Relaxed structures: SiC

In SiC, every Si atom was replaced by Ge or Sn. Each began in the structure of SiC, and the atoms and the lattice relaxed within its symmetry.

SiC (P-4m2), relaxed in SCAN+rVV10 (VASP):
{"group": "P-4m2", "cell": {"a": 2.905, "c": 9.915}, "sites": [["C", "1b", 0.5, 0.5, 0], ["C", "1c", 0.5, 0.5, 0.5], ["C", "2g", 0, 0.5, 0.0883], ["Si", "2e", 0, 0, 0.2054], ["Si", "2g", 0, 0.5, 0.6147]]}

GeC (P-4m2), unstable to distortion according to a learned potential, relaxed in PBEsol (VASP) (doubtful: it relaxed to a cell whose proportions differ from the given one's by over 8%):
{"group": "P-4m2", "cell": {"a": 3.109, "c": 10.113}, "sites": [["C", "1b", 0.5, 0.5, 0], ["C", "1c", 0.5, 0.5, 0.5], ["C", "2g", 0, 0.5, 0.081], ["Ge", "2e", 0, 0, 0.1968], ["Ge", "2g", 0, 0.5, 0.6157]]}

GeC (P-4m2), unstable to distortion according to a learned potential, relaxed in MS2 (GPAW) (doubtful: it relaxed to a cell whose proportions differ from the given one's by over 8%):
{"group": "P-4m2", "cell": {"a": 3.075, "c": 10.301}, "sites": [["C", "1b", 0.5, 0.5, 0], ["C", "1c", 0.5, 0.5, 0.5], ["C", "2g", 0, 0.5, 0.082], ["Ge", "2e", 0, 0, 0.1995], ["Ge", "2g", 0, 0.5, 0.6164]]}

GeC (P-4m2), unstable to distortion according to a learned potential, relaxed in SCAN+rVV10 (VASP):
{"group": "P-4m2", "cell": {"a": 3.199, "c": 9.678}, "sites": [["C", "1b", 0.5, 0.5, 0], ["C", "1c", 0.5, 0.5, 0.5], ["C", "2g", 0, 0.5, 0.0852], ["Ge", "2e", 0, 0, 0.2007], ["Ge", "2g", 0, 0.5, 0.6186]]}

SnC (P-4m2), unstable to distortion according to a learned potential, relaxed in MS2 (GPAW):
{"group": "P-4m2", "cell": {"a": 2.889, "c": 16.033}, "sites": [["C", "1b", 0.5, 0.5, 0], ["C", "1c", 0.5, 0.5, 0.5], ["C", "2g", 0, 0.5, 0.051], ["Sn", "2e", 0, 0, 0.1626], ["Sn", "2g", 0, 0.5, 0.6042]]}

SnC (P-4m2), unstable to distortion according to a learned potential, relaxed in SCAN+rVV10 (VASP):
{"group": "P-4m2", "cell": {"a": 2.898, "c": 16.169}, "sites": [["C", "1b", 0.5, 0.5, 0], ["C", "1c", 0.5, 0.5, 0.5], ["C", "2g", 0, 0.5, 0.0506], ["Sn", "2e", 0, 0, 0.162], ["Sn", "2g", 0, 0.5, 0.6051]]}

SnC (P-4m2), unstable to distortion according to a learned potential, relaxed in LDA (SIESTA):
{"group": "P-4m2", "cell": {"a": 2.896, "c": 16.046}, "sites": [["C", "1b", 0.5, 0.5, 0], ["C", "1c", 0.5, 0.5, 0.5], ["C", "2g", 0, 0.5, 0.0505], ["Sn", "2e", 0, 0, 0.1622], ["Sn", "2g", 0, 0.5, 0.6059]]}

GeC (P-4m2), held on the lattice of SiC, relaxed in MS2 (GPAW):
{"group": "P-4m2", "cell": {"a": 2.916, "c": 9.9}, "sites": [["C", "1b", 0.5, 0.5, 0], ["C", "1c", 0.5, 0.5, 0.5], ["C", "2g", 0, 0.5, 0.0799], ["Ge", "2e", 0, 0, 0.2013], ["Ge", "2g", 0, 0.5, 0.6184]]}

GeC (P-4m2), held on the lattice of SiC, relaxed in SCAN+rVV10 (VASP):
{"group": "P-4m2", "cell": {"a": 2.905, "c": 9.915}, "sites": [["C", "1b", 0.5, 0.5, 0], ["C", "1c", 0.5, 0.5, 0.5], ["C", "2g", 0, 0.5, 0.0811], ["Ge", "2e", 0, 0, 0.2018], ["Ge", "2g", 0, 0.5, 0.6179]]}
